Relaxed structures: TaNb3Mo4

In TaNb3Mo4, one Mo atom in 16 (next to 4 Nb and 4 Ta) was replaced by W or Pb. All runs used one cell of 32 atoms, in which the atoms and the lattice relaxed.

TaNb3Mo4 (Pmmm), relaxed in PBEsol:
{"group": "Pmmm", "cell": {"a": 3.195, "b": 4.519, "c": 9.037}, "sites": [["Mo", "1f", 0.5, 0.5, 0], ["Mo", "1h", 0.5, 0.5, 0.5], ["Mo", "2s", 0.5, 0, 0.2504], ["Nb", "1c", 0, 0, 0.5], ["Nb", "2r", 0, 0.5, 0.2494], ["Ta", "1a", 0, 0, 0]]}

TaNb3Mo4 (Pmmm), relaxed in r2SCAN+SOC:
{"group": "Pmmm", "cell": {"a": 3.216, "b": 4.555, "c": 9.105}, "sites": [["Mo", "1f", 0.5, 0.5, 0], ["Mo", "1h", 0.5, 0.5, 0.5], ["Mo", "2s", 0.5, 0, 0.2502], ["Nb", "1c", 0, 0, 0.5], ["Nb", "2r", 0, 0.5, 0.2491], ["Ta", "1a", 0, 0, 0]]}

W substituting for Mo (next to 4 Nb and 4 Ta) in TaNb3Mo4 (Pmmm), 1 in 16, relaxed in r2SCAN:
{"group": "Fmmm", "cell": {"a": 9.11, "b": 12.867, "c": 18.214}, "sites": [["Mo", "4b", 0, 0, 0.5], ["Mo", "8c", 0, 0.25, 0.25], ["Mo", "8h", 0, 0.2495, 0], ["Mo", "8i", 0, 0, 0.2502], ["Mo", "16j", 0.25, 0.25, 0.1252], ["Mo", "16n", 0.2496, 0, 0.125], ["Nb", "16k", 0.25, 0.125, 0.25], ["Nb", "16m", 0, 0.1249, 0.3754], ["Nb", "16m", 0, 0.1252, 0.1248], ["Ta", "16o", 0.2495, 0.1252, 0.5], ["W", "4a", 0, 0, 0]]}

W substituting for Mo (next to 4 Nb and 4 Ta) in TaNb3Mo4 (Pmmm), 1 in 16, relaxed in PBEsol:
{"group": "Fmmm", "cell": {"a": 9.039, "b": 12.783, "c": 18.081}, "sites": [["Mo", "4b", 0, 0, 0.5], ["Mo", "8c", 0, 0.25, 0.25], ["Mo", "8h", 0, 0.2496, 0], ["Mo", "8i", 0, 0, 0.2502], ["Mo", "16j", 0.25, 0.25, 0.1253], ["Mo", "16n", 0.2496, 0, 0.1251], ["Nb", "16k", 0.25, 0.125, 0.25], ["Nb", "16m", 0, 0.1249, 0.3753], ["Nb", "16m", 0, 0.1252, 0.125], ["Ta", "16o", 0.2495, 0.1252, 0.5], ["W", "4a", 0, 0, 0]]}

Pb substituting for Mo (next to 4 Nb and 4 Ta) in TaNb3Mo4 (Pmmm), 1 in 16, relaxed in r2SCAN:
{"group": "Fmmm", "cell": {"a": 9.173, "b": 12.917, "c": 18.284}, "sites": [["Mo", "4b", 0, 0, 0.5], ["Mo", "8c", 0, 0.25, 0.25], ["Mo", "8h", 0, 0.2468, 0], ["Mo", "8i", 0, 0, 0.251], ["Mo", "16j", 0.25, 0.25, 0.1254], ["Mo", "16n", 0.2491, 0, 0.1249], ["Nb", "16k", 0.25, 0.1245, 0.25], ["Nb", "16m", 0, 0.1246, 0.3752], ["Nb", "16m", 0, 0.1285, 0.1294], ["Pb", "4a", 0, 0, 0], ["Ta", "16o", 0.2415, 0.1293, 0.5]]}

Pb substituting for Mo (next to 4 Nb and 4 Ta) in TaNb3Mo4 (Pmmm), 1 in 16, relaxed in PBEsol:
{"group": "Fmmm", "cell": {"a": 9.104, "b": 12.823, "c": 18.148}, "sites": [["Mo", "4b", 0, 0, 0.5], ["Mo", "8c", 0, 0.25, 0.25], ["Mo", "8h", 0, 0.2472, 0], ["Mo", "8i", 0, 0, 0.251], ["Mo", "16j", 0.25, 0.25, 0.1256], ["Mo", "16n", 0.2494, 0, 0.1251], ["Nb", "16k", 0.25, 0.1246, 0.25], ["Nb", "16m", 0, 0.1247, 0.375], ["Nb", "16m", 0, 0.1284, 0.1293], ["Pb", "4a", 0, 0, 0], ["Ta", "16o", 0.2417, 0.1291, 0.5]]}

Pb substituting for Mo (next to 4 Nb and 4 Ta) in TaNb3Mo4 (Pmmm), 1 in 16, relaxed in r2SCAN+SOC:
{"group": "Fmmm", "cell": {"a": 9.175, "b": 12.915, "c": 18.279}, "sites": [["Mo", "4b", 0, 0, 0.5], ["Mo", "8c", 0, 0.25, 0.25], ["Mo", "8h", 0, 0.2469, 0], ["Mo", "8i", 0, 0, 0.251], ["Mo", "16j", 0.25, 0.25, 0.1254], ["Mo", "16n", 0.2491, 0, 0.1249], ["Nb", "16k", 0.25, 0.1245, 0.25], ["Nb", "16m", 0, 0.1246, 0.3753], ["Nb", "16m", 0, 0.1284, 0.1294], ["Pb", "4a", 0, 0, 0], ["Ta", "16o", 0.2418, 0.1292, 0.5]]}
